Computed properties of V3CrN4 (R-3m)

V3CrN4 was built from Ti3CrN4 (R-3m; itself made from TiN by substitution) by replacing Ti by Hf, then replacing Hf by V.

Method
VASP relaxed the cell in PBEsol, with PBE PAW potentials (N, V_sv, Cr_pv), a 520 eV cutoff, Gaussian smearing of 0.1 eV. A copy was also relaxed with the machine-learned potential SevenNet-l3i5.

Computing times, on virtual CPUs of a shared AMD EPYC server
Method | k-points | One run
PBEsol (VASP) | 13×13×13 | not given
SCAN+rVV10 (VASP) | 13×13×13 | not given
SevenNet-l3i5 | n/a | under 1 s on 1 CPU
PBEsol+DMFT (w2dynamics) | 14×14×14 | 22 min on 8 CPUs
One run is the wall time to compute the 8-atom cell from scratch, at fixed geometry with those k-points, plus any analysis of its bands, orbitals and charges, which differs between methods. DMFT's k-points and times are for primitive cells, which can have fewer atoms, and one run covers its bands and all the iterations of its loop.

A machine-learned potential finds that this structure, once disturbed, distorts and gains at least 27 meV per atom. In a related crystal, the formation energy, spin moment per atom and density of states at E_F still moved on a denser k-mesh. The density of states is a broadened average over interpolated bands, and can be 20% or more from the value at the Fermi level itself. The spins were started parallel, and another order may lie lower.

Structure
{"space_group": "R-3m (No. 166, hexagonal axes)", "abc_angstrom": [2.897, 2.897, 27.903], "angles": [90, 90, 120], "sites": [["N", "6c", 0, 0, 0.3752], ["N", "6c", 0, 0, 0.1259], ["V", "3a", 0, 0, 0], ["V", "6c", 0, 0, 0.2498], ["Cr", "3b", 0, 0, 0.5]]}

Stability
At 0 K, SevenNet-l3i5 finds it unstable, with imaginary vibration at the zone centre (down to 116i cm⁻¹).

Properties
Property | Method and value
Formation energy (eV/atom) | PBEsol gives −1.034, SevenNet-l3i5 gives −0.885
Spin moment per atom (μB) | PBEsol gives 0.25
Volume per atom (Å³) | PBEsol gives 8.45, SevenNet-l3i5 gives 8.86
Density of states at E_F (states/eV per atom) | PBEsol gives 0.76

It has no band gap in PBEsol, and the states at the Fermi level are mainly V d. Dynamical mean-field theory (PBEsol+DMFT in w2dynamics; U = 5.7 eV and J = 0.7 eV on Cr d; U = 5.8 eV and J = 0.64 eV on V d; a static U of 6 eV on N p) describes the paramagnet at 600 K. Such results depend on U and J, and some true Mott insulators stay metals. The paramagnet is a bad metal, in which d electrons of Cr scatter too strongly to form quasiparticles, so it has no mass enhancement. It has unscreened d moments of up to 2.2 μB.